Relaxed structures: Nb5Fe

Biaxial strain was applied to Nb5Fe in the (001) plane. Positive strain is tensile. The atoms and the rest of the lattice relaxed, so that the only stress is the imposed one.

Nb5Fe (P4/mmm), spin-polarized, relaxed in LDA (VASP):
{"group": "P4/mmm", "cell": {"a": 3.185, "c": 9.544}, "sites": [["Fe", "1d", 0.5, 0.5, 0.5], ["Nb", "1a", 0, 0, 0], ["Nb", "2g", 0, 0, 0.3483], ["Nb", "2h", 0.5, 0.5, 0.173]]}

Nb5Fe (P4/mmm), spin-polarized, relaxed in r2SCAN+rVV10 (our DFT code):
{"group": "P4/mmm", "cell": {"a": 3.233, "c": 9.652}, "sites": [["Fe", "1d", 0.5, 0.5, 0.5], ["Nb", "1a", 0, 0, 0], ["Nb", "2g", 0, 0, 0.3459], ["Nb", "2h", 0.5, 0.5, 0.1714]]}

Nb5Fe (P4/mmm), spin-polarized, relaxed in HISS (our DFT code):
{"group": "P4/mmm", "cell": {"a": 3.244, "c": 9.783}, "sites": [["Fe", "1d", 0.5, 0.5, 0.5], ["Nb", "1a", 0, 0, 0], ["Nb", "2g", 0, 0, 0.3428], ["Nb", "2h", 0.5, 0.5, 0.1693]]}

Nb5Fe (P4/mmm), -0.8% biaxial strain in the (001) plane, spin-polarized, relaxed in r2SCAN (our DFT code):
{"group": "P4/mmm", "cell": {"a": 3.217, "c": 9.761}, "sites": [["Fe", "1d", 0.5, 0.5, 0.5], ["Nb", "1a", 0, 0, 0], ["Nb", "2g", 0, 0, 0.3462], ["Nb", "2h", 0.5, 0.5, 0.1712]]}

Nb5Fe (P4/mmm), -0.8% biaxial strain in the (001) plane, spin-polarized, relaxed in PBEsol (our DFT code):
{"group": "P4/mmm", "cell": {"a": 3.171, "c": 9.649}, "sites": [["Fe", "1d", 0.5, 0.5, 0.5], ["Nb", "1a", 0, 0, 0], ["Nb", "2g", 0, 0, 0.3477], ["Nb", "2h", 0.5, 0.5, 0.1725]]}

Nb5Fe (P4/mmm), -0.8% biaxial strain in the (001) plane, spin-polarized, relaxed in LDA (VASP):
{"group": "P4/mmm", "cell": {"a": 3.16, "c": 9.619}, "sites": [["Fe", "1d", 0.5, 0.5, 0.5], ["Nb", "1a", 0, 0, 0], ["Nb", "2g", 0, 0, 0.3486], ["Nb", "2h", 0.5, 0.5, 0.173]]}

Nb5Fe (P4/mmm), -0.8% biaxial strain in the (001) plane, spin-polarized, relaxed in r2SCAN+rVV10 (our DFT code):
{"group": "P4/mmm", "cell": {"a": 3.207, "c": 9.733}, "sites": [["Fe", "1d", 0.5, 0.5, 0.5], ["Nb", "1a", 0, 0, 0], ["Nb", "2g", 0, 0, 0.3464], ["Nb", "2h", 0.5, 0.5, 0.1713]]}

Nb5Fe (P4/mmm), -0.8% biaxial strain in the (001) plane, spin-polarized, relaxed in HISS (our DFT code):
{"group": "P4/mmm", "cell": {"a": 3.218, "c": 9.862}, "sites": [["Fe", "1d", 0.5, 0.5, 0.5], ["Nb", "1a", 0, 0, 0], ["Nb", "2g", 0, 0, 0.343], ["Nb", "2h", 0.5, 0.5, 0.1691]]}

Nb5Fe (P4/mmm), -0.8% biaxial strain in the (001) plane, spin-polarized, relaxed in HSE06 (our DFT code):
{"group": "P4/mmm", "cell": {"a": 3.22, "c": 9.82}, "sites": [["Fe", "1d", 0.5, 0.5, 0.5], ["Nb", "1a", 0, 0, 0], ["Nb", "2g", 0, 0, 0.3426], ["Nb", "2h", 0.5, 0.5, 0.1695]]}

Nb5Fe (P4/mmm), +0.8% biaxial strain in the (001) plane, spin-polarized, relaxed in r2SCAN (our DFT code):
{"group": "P4/mmm", "cell": {"a": 3.269, "c": 9.6}, "sites": [["Fe", "1d", 0.5, 0.5, 0.5], ["Nb", "1a", 0, 0, 0], ["Nb", "2g", 0, 0, 0.3451], ["Nb", "2h", 0.5, 0.5, 0.1716]]}

Nb5Fe (P4/mmm), +0.8% biaxial strain in the (001) plane, spin-polarized, relaxed in PBEsol (our DFT code):
{"group": "P4/mmm", "cell": {"a": 3.222, "c": 9.498}, "sites": [["Fe", "1d", 0.5, 0.5, 0.5], ["Nb", "1a", 0, 0, 0], ["Nb", "2g", 0, 0, 0.3469], ["Nb", "2h", 0.5, 0.5, 0.1726]]}

Nb5Fe (P4/mmm), +0.8% biaxial strain in the (001) plane, spin-polarized, relaxed in LDA (VASP):
{"group": "P4/mmm", "cell": {"a": 3.211, "c": 9.47}, "sites": [["Fe", "1d", 0.5, 0.5, 0.5], ["Nb", "1a", 0, 0, 0], ["Nb", "2g", 0, 0, 0.3481], ["Nb", "2h", 0.5, 0.5, 0.173]]}

Nb5Fe (P4/mmm), +0.8% biaxial strain in the (001) plane, spin-polarized, relaxed in r2SCAN+rVV10 (our DFT code):
{"group": "P4/mmm", "cell": {"a": 3.259, "c": 9.573}, "sites": [["Fe", "1d", 0.5, 0.5, 0.5], ["Nb", "1a", 0, 0, 0], ["Nb", "2g", 0, 0, 0.3453], ["Nb", "2h", 0.5, 0.5, 0.1717]]}

Nb5Fe (P4/mmm), +0.8% biaxial strain in the (001) plane, spin-polarized, relaxed in HISS (our DFT code):
{"group": "P4/mmm", "cell": {"a": 3.27, "c": 9.704}, "sites": [["Fe", "1d", 0.5, 0.5, 0.5], ["Nb", "1a", 0, 0, 0], ["Nb", "2g", 0, 0, 0.3424], ["Nb", "2h", 0.5, 0.5, 0.1695]]}

Nb5Fe (P4/mmm), +0.8% biaxial strain in the (001) plane, spin-polarized, relaxed in HSE06 (our DFT code):
{"group": "P4/mmm", "cell": {"a": 3.272, "c": 9.634}, "sites": [["Fe", "1d", 0.5, 0.5, 0.5], ["Nb", "1a", 0, 0, 0], ["Nb", "2g", 0, 0, 0.342], ["Nb", "2h", 0.5, 0.5, 0.1702]]}

Nb5Fe (P4/mmm), +1.6% biaxial strain in the (001) plane, spin-polarized, relaxed in r2SCAN (our DFT code):
{"group": "P4/mmm", "cell": {"a": 3.294, "c": 9.521}, "sites": [["Fe", "1d", 0.5, 0.5, 0.5], ["Nb", "1a", 0, 0, 0], ["Nb", "2g", 0, 0, 0.3445], ["Nb", "2h", 0.5, 0.5, 0.172]]}

Nb5Fe (P4/mmm), +1.6% biaxial strain in the (001) plane, spin-polarized, relaxed in PBEsol (our DFT code):
{"group": "P4/mmm", "cell": {"a": 3.248, "c": 9.431}, "sites": [["Fe", "1d", 0.5, 0.5, 0.5], ["Nb", "1a", 0, 0, 0], ["Nb", "2g", 0, 0, 0.3466], ["Nb", "2h", 0.5, 0.5, 0.1727]]}

Nb5Fe (P4/mmm), +1.6% biaxial strain in the (001) plane, spin-polarized, relaxed in LDA (VASP):
{"group": "P4/mmm", "cell": {"a": 3.236, "c": 9.401}, "sites": [["Fe", "1d", 0.5, 0.5, 0.5], ["Nb", "1a", 0, 0, 0], ["Nb", "2g", 0, 0, 0.3477], ["Nb", "2h", 0.5, 0.5, 0.1731]]}

Nb5Fe (P4/mmm), +1.6% biaxial strain in the (001) plane, spin-polarized, relaxed in r2SCAN+rVV10 (our DFT code):
{"group": "P4/mmm", "cell": {"a": 3.285, "c": 9.495}, "sites": [["Fe", "1d", 0.5, 0.5, 0.5], ["Nb", "1a", 0, 0, 0], ["Nb", "2g", 0, 0, 0.3447], ["Nb", "2h", 0.5, 0.5, 0.172]]}

Nb5Fe (P4/mmm), +1.6% biaxial strain in the (001) plane, spin-polarized, relaxed in HISS (our DFT code):
{"group": "P4/mmm", "cell": {"a": 3.296, "c": 9.605}, "sites": [["Fe", "1d", 0.5, 0.5, 0.5], ["Nb", "1a", 0, 0, 0], ["Nb", "2g", 0, 0, 0.3421], ["Nb", "2h", 0.5, 0.5, 0.1696]]}

Nb5Fe (P4/mmm), +1.6% biaxial strain in the (001) plane, spin-polarized, relaxed in HSE06 (our DFT code):
{"group": "P4/mmm", "cell": {"a": 3.298, "c": 9.561}, "sites": [["Fe", "1d", 0.5, 0.5, 0.5], ["Nb", "1a", 0, 0, 0], ["Nb", "2g", 0, 0, 0.3416], ["Nb", "2h", 0.5, 0.5, 0.1703]]}

Nb5Fe (P4/mmm), +1.6% biaxial strain in the (001) plane, other dimensions held, spin-polarized, relaxed in r2SCAN (our DFT code):
{"group": "P4/mmm", "cell": {"a": 3.294, "c": 9.68}, "sites": [["Fe", "1d", 0.5, 0.5, 0.5], ["Nb", "1a", 0, 0, 0], ["Nb", "2g", 0, 0, 0.3446], ["Nb", "2h", 0.5, 0.5, 0.1714]]}

Nb5Fe (P4/mmm), +1.6% biaxial strain in the (001) plane, other dimensions held, spin-polarized, relaxed in PBEsol (our DFT code):
{"group": "P4/mmm", "cell": {"a": 3.248, "c": 9.572}, "sites": [["Fe", "1d", 0.5, 0.5, 0.5], ["Nb", "1a", 0, 0, 0], ["Nb", "2g", 0, 0, 0.3467], ["Nb", "2h", 0.5, 0.5, 0.1726]]}

Nb5Fe (P4/mmm), +1.6% biaxial strain in the (001) plane, other dimensions held, spin-polarized, relaxed in LDA (VASP):
{"group": "P4/mmm", "cell": {"a": 3.236, "c": 9.543}, "sites": [["Fe", "1d", 0.5, 0.5, 0.5], ["Nb", "1a", 0, 0, 0], ["Nb", "2g", 0, 0, 0.3479], ["Nb", "2h", 0.5, 0.5, 0.1729]]}

Nb5Fe (P4/mmm), +1.6% biaxial strain in the (001) plane, other dimensions held, spin-polarized, relaxed in r2SCAN+rVV10 (our DFT code):
{"group": "P4/mmm", "cell": {"a": 3.285, "c": 9.652}, "sites": [["Fe", "1d", 0.5, 0.5, 0.5], ["Nb", "1a", 0, 0, 0], ["Nb", "2g", 0, 0, 0.3449], ["Nb", "2h", 0.5, 0.5, 0.1715]]}

Nb5Fe (P4/mmm), +1.6% biaxial strain in the (001) plane, other dimensions held, spin-polarized, relaxed in HISS (our DFT code):
{"group": "P4/mmm", "cell": {"a": 3.296, "c": 9.786}, "sites": [["Fe", "1d", 0.5, 0.5, 0.5], ["Nb", "1a", 0, 0, 0], ["Nb", "2g", 0, 0, 0.3415], ["Nb", "2h", 0.5, 0.5, 0.1694]]}

Nb5Fe (P4/mmm), +1.6% biaxial strain in the (001) plane, other dimensions held, spin-polarized, relaxed in HSE06 (our DFT code):
{"group": "P4/mmm", "cell": {"a": 3.298, "c": 9.718}, "sites": [["Fe", "1d", 0.5, 0.5, 0.5], ["Nb", "1a", 0, 0, 0], ["Nb", "2g", 0, 0, 0.3411], ["Nb", "2h", 0.5, 0.5, 0.1699]]}
